Orthorhombic Li4AgFeO4 from first principles

The starting structure is that of Li5CoO4 (Aea2), with Co replaced by Fe, and the Li on one of its sites replaced by Ag.

VASP relaxed the atoms and the lattice in PBE+U, with PBE PAW potentials (Li_sv, O, Fe_pv, Ag), a 520 eV cutoff, Gaussian smearing of 0.05 eV, U = 5.3 eV on Fe d and 5×4×4 k-points along the computed cell's own vectors. r2SCAN was run once at that geometry, with no U, from the same starting spins. The spins are collinear and spin–orbit coupling is left out, so no moment has an orbital part. An atom's moment is the part within a sphere round it, so the atoms' moments needn't add up to the cell's. In a test, such moments on V to Ni lay typically 0.2 to 0.4 μB from measured ordered moments. In a test, a search of spin orders like the one below ended with antiparallel spins for three in four known antiferromagnets, and with parallel ones for seven in eight ferromagnets.

Computing times, on virtual CPUs of a shared Intel Xeon server
Method | k-points | Work | Runs | Total CPU time
PBE+U (VASP) | 5×4×4 | 1 cell of 20 atoms, relaxed | 3 | 33 min
r2SCAN (VASP) | 5×4×4 | 1 cell of 20 atoms, fixed geometry | 1 | 31 min
A total includes any relaxation, mostly from another method's geometry, and further runs for band edges, spin states, other properties or references, whose cells and meshes can differ.

The PBE+U formation energy is against the pure elements, each relaxed by the same method but with no U on Fe. It includes the fitted corrections of Wang et al. (2021) that the Materials Project uses: −0.687 eV for each O and −2.256 eV for each Fe. In a test on known compounds, such values lay typically 0.05 eV per atom from measured enthalpies, and over 0.18 in one case of ten. It doesn't show whether the crystal is stable against other compounds.

Net spin moment of the 20-atom cell: PBE+U gives 10.00 μB, r2SCAN gives 10.00 μB
Formation energy: PBE+U gives −1.715 eV/atom
Volume: PBE+U gives 11.08 Å³ per atom

In PBE+U the state given has parallel spins, and a gap at the computed k-points. Its spins started with sizes of 5 μB on Fe. The crystal was first relaxed from a start with parallel spins, and one other pattern of signs was then tried at that geometry. The first state is the one given. The other had antiparallel spins that cancel, and lay 2 meV per atom of Fe above it. So small a difference leaves the true order open. The relaxation kept the symmetry of the atoms and their starting spins. Any distortions of under 0.02 Å were then averaged out.

The crystal is orthorhombic (Aea2). Its 20-atom cell in POSCAR format:
Li4AgFeO4
1.0
4.919 0 0
0 4.6256 4.868
0 -4.6256 4.868
Li O Fe Ag
8 8 2 2
Direct
0.5 0.0386 0.4622
0.5778 0.712 0.2851
0.0778 0.7851 0.212
0.5 0.4622 0.0386
0 0.5386 0.9622
0.9222 0.212 0.7851
0.4222 0.2851 0.712
0 0.9622 0.5386
0.3155 0.7781 0.4882
0.8155 0.9882 0.2781
0.8122 0.4997 0.219
0.3122 0.719 0.9997
0.1845 0.2781 0.9882
0.6878 0.9997 0.719
0.6845 0.4882 0.7781
0.1878 0.219 0.4997
0 0.2476 0.2476
0.5 0.7476 0.7476
0.5 0.0533 0.0533
0 0.5533 0.5533

Spin moments in μB, in the same order of atoms:
PBE+U: 0.00 0.00 0.00 0.00 0.00 0.00 0.00 0.00 0.13 0.13 0.16 0.16 0.13 0.16 0.13 0.16 4.19 4.19 0.04 0.04
r2SCAN: 0.00 0.00 0.00 0.00 0.00 0.00 0.00 0.00 0.17 0.17 0.20 0.20 0.17 0.20 0.17 0.20 3.98 3.98 0.04 0.04